Relaxed structures: MgAu14Al

In MgAu14Al, one Au atom in 28 (site 4 of 5) was replaced by Cu, In or Pt. All runs used one cell of 32 atoms, in which the atoms and the lattice relaxed.

MgAu14Al (P4/mmm), relaxed in r2SCAN (our DFT code):
{"group": "P4/mmm", "cell": {"a": 5.831, "c": 8.121}, "sites": [["Al", "1c", 0.5, 0.5, 0], ["Au", "1b", 0, 0, 0.5], ["Au", "1d", 0.5, 0.5, 0.5], ["Au", "2e", 0, 0.5, 0.5], ["Au", "2f", 0, 0.5, 0], ["Au", "8r", 0.2519, 0.2519, 0.2427], ["Mg", "1a", 0, 0, 0]]}

MgAu14Al (P4/mmm), relaxed in PBEsol (our DFT code):
{"group": "P4/mmm", "cell": {"a": 5.783, "c": 8.046}, "sites": [["Al", "1c", 0.5, 0.5, 0], ["Au", "1b", 0, 0, 0.5], ["Au", "1d", 0.5, 0.5, 0.5], ["Au", "2e", 0, 0.5, 0.5], ["Au", "2f", 0, 0.5, 0], ["Au", "8r", 0.2518, 0.2518, 0.244], ["Mg", "1a", 0, 0, 0]]}

MgAu14Al (P4/mmm), relaxed in GAM (VASP):
{"group": "P4/mmm", "cell": {"a": 5.963, "c": 8.314}, "sites": [["Al", "1c", 0.5, 0.5, 0], ["Au", "1b", 0, 0, 0.5], ["Au", "1d", 0.5, 0.5, 0.5], ["Au", "2e", 0, 0.5, 0.5], ["Au", "2f", 0, 0.5, 0], ["Au", "8r", 0.2523, 0.2523, 0.2437], ["Mg", "1a", 0, 0, 0]]}

MgAu14Al (P4/mmm), relaxed in HSE06 (our DFT code):
{"group": "P4/mmm", "cell": {"a": 5.834, "c": 8.133}, "sites": [["Al", "1c", 0.5, 0.5, 0], ["Au", "1b", 0, 0, 0.5], ["Au", "1d", 0.5, 0.5, 0.5], ["Au", "2e", 0, 0.5, 0.5], ["Au", "2f", 0, 0.5, 0], ["Au", "8r", 0.252, 0.252, 0.2434], ["Mg", "1a", 0, 0, 0]]}

Cu substituting for Au (site 4 of 5) in MgAu14Al (P4/mmm), 1 in 28, relaxed in r2SCAN (our DFT code):
{"group": "Fmmm", "cell": {"a": 11.629, "b": 11.671, "c": 16.11}, "sites": [["Al", "8g", 0.2498, 0, 0.5], ["Au", "4b", 0, 0, 0.5], ["Au", "8c", 0, 0.25, 0.25], ["Au", "8d", 0.25, 0, 0.25], ["Au", "8e", 0.25, 0.25, 0], ["Au", "8f", 0.25, 0.25, 0.25], ["Au", "8i", 0, 0, 0.2485], ["Au", "32p", 0.123, 0.1211, 0.1163], ["Au", "32p", 0.1266, 0.1245, 0.3775], ["Cu", "4a", 0, 0, 0], ["Mg", "8h", 0, 0.2479, 0.5]]}

Cu substituting for Au (site 4 of 5) in MgAu14Al (P4/mmm), 1 in 28, relaxed in PBEsol (our DFT code):
{"group": "Fmmm", "cell": {"a": 11.541, "b": 11.569, "c": 15.963}, "sites": [["Al", "8g", 0.2495, 0, 0], ["Au", "4b", 0, 0, 0.5], ["Au", "8c", 0, 0.25, 0.25], ["Au", "8d", 0.25, 0, 0.25], ["Au", "8e", 0.25, 0.25, 0], ["Au", "8f", 0.25, 0.25, 0.25], ["Au", "8i", 0, 0, 0.2489], ["Au", "32p", 0.1233, 0.1214, 0.1177], ["Au", "32p", 0.1265, 0.1245, 0.3772], ["Cu", "4a", 0, 0, 0], ["Mg", "8h", 0, 0.2488, 0.5]]}

Cu substituting for Au (site 4 of 5) in MgAu14Al (P4/mmm), 1 in 28, relaxed in GAM (VASP):
{"group": "Fmmm", "cell": {"a": 11.954, "b": 11.983, "c": 16.348}, "sites": [["Al", "8g", 0.2499, 0, 0], ["Au", "4b", 0, 0, 0.5], ["Au", "8c", 0, 0.25, 0.25], ["Au", "8d", 0.25, 0, 0.25], ["Au", "8e", 0.25, 0.25, 0], ["Au", "8f", 0.25, 0.25, 0.25], ["Au", "8i", 0, 0, 0.2497], ["Au", "32p", 0.1238, 0.1213, 0.1181], ["Au", "32p", 0.1268, 0.1241, 0.3781], ["Cu", "4a", 0, 0, 0], ["Mg", "8h", 0, 0.2495, 0.5]]}

Cu substituting for Au (site 4 of 5) in MgAu14Al (P4/mmm), 1 in 28, relaxed in HSE06 (our DFT code):
{"group": "Fmmm", "cell": {"a": 11.64, "b": 11.662, "c": 16.161}, "sites": [["Al", "8g", 0.2498, 0, 0.5], ["Au", "4b", 0, 0, 0.5], ["Au", "8c", 0, 0.25, 0.25], ["Au", "8d", 0.25, 0, 0.25], ["Au", "8e", 0.25, 0.25, 0], ["Au", "8f", 0.25, 0.25, 0.25], ["Au", "8i", 0, 0, 0.2486], ["Au", "32p", 0.1236, 0.1214, 0.1175], ["Au", "32p", 0.1264, 0.1244, 0.3774], ["Cu", "4a", 0, 0, 0], ["Mg", "8h", 0, 0.2485, 0.5]]}

In substituting for Au (site 4 of 5) in MgAu14Al (P4/mmm), 1 in 28, relaxed in r2SCAN (our DFT code):
{"group": "Fmmm", "cell": {"a": 11.769, "b": 11.787, "c": 16.064}, "sites": [["Al", "8h", 0, 0.2355, 0.5], ["Au", "4b", 0, 0, 0.5], ["Au", "8c", 0, 0.25, 0.25], ["Au", "8d", 0.25, 0, 0.25], ["Au", "8e", 0.25, 0.25, 0], ["Au", "8f", 0.25, 0.25, 0.25], ["Au", "8i", 0, 0, 0.2487], ["Au", "32p", 0.1239, 0.1262, 0.377], ["Au", "32p", 0.1242, 0.1258, 0.1194], ["In", "4a", 0, 0, 0], ["Mg", "8g", 0.2407, 0, 0.5]]}

In substituting for Au (site 4 of 5) in MgAu14Al (P4/mmm), 1 in 28, relaxed in PBEsol (our DFT code):
{"group": "Fmmm", "cell": {"a": 11.66, "b": 11.699, "c": 15.926}, "sites": [["Al", "8h", 0, 0.2364, 0.5], ["Au", "4b", 0, 0, 0.5], ["Au", "8c", 0, 0.25, 0.25], ["Au", "8d", 0.25, 0, 0.25], ["Au", "8e", 0.25, 0.25, 0], ["Au", "8f", 0.25, 0.25, 0.25], ["Au", "8i", 0, 0, 0.2485], ["Au", "32p", 0.124, 0.1259, 0.3765], ["Au", "32p", 0.1243, 0.1262, 0.1205], ["In", "4a", 0, 0, 0], ["Mg", "8g", 0.2415, 0, 0.5]]}

In substituting for Au (site 4 of 5) in MgAu14Al (P4/mmm), 1 in 28, relaxed in GAM (VASP):
{"group": "Fmmm", "cell": {"a": 12.092, "b": 12.1, "c": 16.3}, "sites": [["Al", "8g", 0.2404, 0, 0.5], ["Au", "4b", 0, 0, 0.5], ["Au", "8c", 0, 0.25, 0.25], ["Au", "8d", 0.25, 0, 0.25], ["Au", "8e", 0.25, 0.25, 0], ["Au", "8f", 0.25, 0.25, 0.25], ["Au", "8i", 0, 0, 0.249], ["Au", "32p", 0.1261, 0.1234, 0.3773], ["Au", "32p", 0.1265, 0.124, 0.1206], ["In", "4a", 0, 0, 0], ["Mg", "8h", 0, 0.2422, 0.5]]}

In substituting for Au (site 4 of 5) in MgAu14Al (P4/mmm), 1 in 28, relaxed in HSE06 (our DFT code):
{"group": "Fmmm", "cell": {"a": 11.811, "b": 11.821, "c": 16.012}, "sites": [["Al", "8h", 0, 0.2354, 0.5], ["Au", "4b", 0, 0, 0.5], ["Au", "8c", 0, 0.25, 0.25], ["Au", "8d", 0.25, 0, 0.25], ["Au", "8e", 0.25, 0.25, 0], ["Au", "8f", 0.25, 0.25, 0.25], ["Au", "8i", 0, 0, 0.2488], ["Au", "32p", 0.1238, 0.1263, 0.3768], ["Au", "32p", 0.1241, 0.126, 0.1201], ["In", "4a", 0, 0, 0], ["Mg", "8g", 0.2408, 0, 0.5]]}

Pt substituting for Au (site 4 of 5) in MgAu14Al (P4/mmm), 1 in 28, relaxed in r2SCAN (our DFT code):
{"group": "Fmmm", "cell": {"a": 11.582, "b": 11.605, "c": 16.357}, "sites": [["Al", "8g", 0.2363, 0, 0], ["Au", "4b", 0, 0, 0.5], ["Au", "8c", 0, 0.25, 0.25], ["Au", "8d", 0.25, 0, 0.25], ["Au", "8e", 0.25, 0.25, 0], ["Au", "8f", 0.25, 0.25, 0.25], ["Au", "8i", 0, 0, 0.2521], ["Au", "32p", 0.1247, 0.124, 0.1219], ["Au", "32p", 0.1264, 0.1239, 0.3799], ["Mg", "8h", 0, 0.2454, 0], ["Pt", "4a", 0, 0, 0]]}

Pt substituting for Au (site 4 of 5) in MgAu14Al (P4/mmm), 1 in 28, relaxed in PBEsol (our DFT code):
{"group": "Fmmm", "cell": {"a": 11.504, "b": 11.531, "c": 16.144}, "sites": [["Al", "8g", 0.2388, 0, 0], ["Au", "4b", 0, 0, 0.5], ["Au", "8c", 0, 0.25, 0.25], ["Au", "8d", 0.25, 0, 0.25], ["Au", "8e", 0.25, 0.25, 0], ["Au", "8f", 0.25, 0.25, 0.25], ["Au", "8i", 0, 0, 0.2513], ["Au", "32p", 0.1249, 0.124, 0.1223], ["Au", "32p", 0.1262, 0.1239, 0.3789], ["Mg", "8h", 0, 0.2462, 0], ["Pt", "4a", 0, 0, 0]]}

Pt substituting for Au (site 4 of 5) in MgAu14Al (P4/mmm), 1 in 28, relaxed in GAM (VASP):
{"group": "Fmmm", "cell": {"a": 11.845, "b": 11.86, "c": 16.729}, "sites": [["Al", "8g", 0.2401, 0, 0], ["Au", "4b", 0, 0, 0.5], ["Au", "8c", 0, 0.25, 0.25], ["Au", "8d", 0.25, 0, 0.25], ["Au", "8e", 0.25, 0.25, 0], ["Au", "8f", 0.25, 0.25, 0.25], ["Au", "8i", 0, 0, 0.2511], ["Au", "32p", 0.125, 0.1235, 0.1219], ["Au", "32p", 0.1265, 0.1239, 0.3789], ["Mg", "8h", 0, 0.2448, 0], ["Pt", "4a", 0, 0, 0]]}

Pt substituting for Au (site 4 of 5) in MgAu14Al (P4/mmm), 1 in 28, relaxed in HSE06 (our DFT code):
{"group": "Fmmm", "cell": {"a": 11.6, "b": 11.618, "c": 16.346}, "sites": [["Al", "8g", 0.2353, 0, 0], ["Au", "4b", 0, 0, 0.5], ["Au", "8c", 0, 0.25, 0.25], ["Au", "8d", 0.25, 0, 0.25], ["Au", "8e", 0.25, 0.25, 0], ["Au", "8f", 0.25, 0.25, 0.25], ["Au", "8i", 0, 0, 0.2519], ["Au", "32p", 0.1248, 0.1239, 0.1222], ["Au", "32p", 0.1264, 0.1239, 0.3795], ["Mg", "8h", 0, 0.2451, 0], ["Pt", "4a", 0, 0, 0]]}
